Relaxed structures: HfPtPb

Films of HfPtPb with (110) faces were cut to different thicknesses. Each has the bulk's composition, and bare surfaces. The in-plane lattice was held at the bulk's, and all atoms relaxed.

The (110) surface of HfPtPb (F-43m), 4.5 Å film, relaxed in r2SCAN:
6
Lattice="6.4347 0 0 0 4.55 0 0 0 15.2629" pbc="T T F"
Pb 0.099 2.275 6.117
Pt 4.71 0 6.582
Hf 3.234 2.275 6.844
Hf 0.017 0 8.419
Pt 1.493 2.275 8.681
Pb 3.317 0 9.146

The (110) surface of HfPtPb (F-43m), 4.5 Å film, relaxed in PBEsol:
6
Lattice="6.4003 0 0 0 4.5257 0 0 0 15.2629" pbc="T T F"
Pb 0.098 2.263 6.125
Pt 4.68 0 6.579
Hf 3.223 2.263 6.846
Hf 0.023 0 8.417
Pt 1.48 2.263 8.683
Pb 3.298 0 9.138

The (110) surface of HfPtPb (F-43m), 6.8 Å film, relaxed in r2SCAN:
9
Lattice="6.4347 0 0 0 4.55 0 0 0 17.5257" pbc="T T F"
Pb 0.193 2.275 6.053
Pt 4.777 0 6.604
Hf 3.283 2.275 6.66
Pb 3.043 0 8.763
Hf 6.311 0 8.763
Pt 1.487 2.275 8.763
Pt 4.777 0 10.922
Hf 3.283 2.275 10.865
Pb 0.193 2.275 11.472

The (110) surface of HfPtPb (F-43m), 6.8 Å film, relaxed in PBEsol:
9
Lattice="6.4003 0 0 0 4.5257 0 0 0 17.5257" pbc="T T F"
Pb 0.19 2.263 6.076
Pt 4.754 0 6.605
Hf 3.271 2.263 6.675
Pb 3.029 0 8.763
Hf 6.271 0 8.763
Pt 1.472 2.263 8.763
Pt 4.754 0 10.921
Hf 3.271 2.263 10.851
Pb 0.19 2.263 11.45

The (110) surface of HfPtPb (F-43m), 9.1 Å film, relaxed in r2SCAN:
12
Lattice="6.4347 0 0 0 4.55 0 0 0 19.7886" pbc="T T F"
Pb 0.188 2.275 6.07
Pt 4.798 0 6.62
Hf 3.289 2.275 6.668
Hf 6.362 0 8.684
Pt 1.549 2.275 8.724
Pb 3.118 0 8.835
Pb 6.335 2.275 10.954
Pt 4.766 0 11.064
Hf 3.144 2.275 11.105
Hf 0.071 0 13.121
Pt 1.581 2.275 13.169
Pb 3.406 0 13.718

The (110) surface of HfPtPb (F-43m), 9.1 Å film, relaxed in PBEsol:
12
Lattice="6.4003 0 0 0 4.5257 0 0 0 19.7886" pbc="T T F"
Pb 0.189 2.263 6.092
Pt 4.774 0 6.627
Hf 3.278 2.263 6.681
Hf 6.324 0 8.705
Pt 1.534 2.263 8.724
Pb 3.102 0 8.836
Pb 6.302 2.263 10.953
Pt 4.734 0 11.064
Hf 3.124 2.263 11.083
Hf 0.078 0 13.107
Pt 1.574 2.263 13.161
Pb 3.389 0 13.697

The (110) surface of HfPtPb (F-43m), 11.3 Å film, relaxed in r2SCAN:
15
Lattice="6.4347 0 0 0 4.55 0 0 0 22.0514" pbc="T T F"
Pb 0.212 2.275 6.06
Pt 4.82 0 6.615
Hf 3.313 2.275 6.651
Hf 6.364 0 8.701
Pt 1.558 2.275 8.725
Pb 3.114 0 8.798
Pt 4.763 0 11.026
Hf 3.172 2.275 11.026
Pb 6.392 2.275 11.026
Pb 3.114 0 13.253
Pt 1.558 2.275 13.327
Hf 6.364 0 13.35
Pt 4.82 0 15.436
Hf 3.313 2.275 15.4
Pb 0.212 2.275 15.991

The (110) surface of HfPtPb (F-43m), 11.3 Å film, relaxed in PBEsol:
15
Lattice="6.4003 0 0 0 4.5257 0 0 0 22.0514" pbc="T T F"
Pb 0.23 2.263 6.076
Pt 4.791 0 6.619
Hf 3.298 2.263 6.676
Hf 6.329 0 8.724
Pt 1.537 2.263 8.73
Pb 3.098 0 8.806
Pt 4.735 0 11.026
Hf 3.148 2.263 11.026
Pb 6.354 2.263 11.026
Pb 3.098 0 13.245
Hf 6.329 0 13.327
Pt 1.537 2.263 13.321
Pt 4.791 0 15.432
Hf 3.298 2.263 15.376
Pb 0.23 2.263 15.976
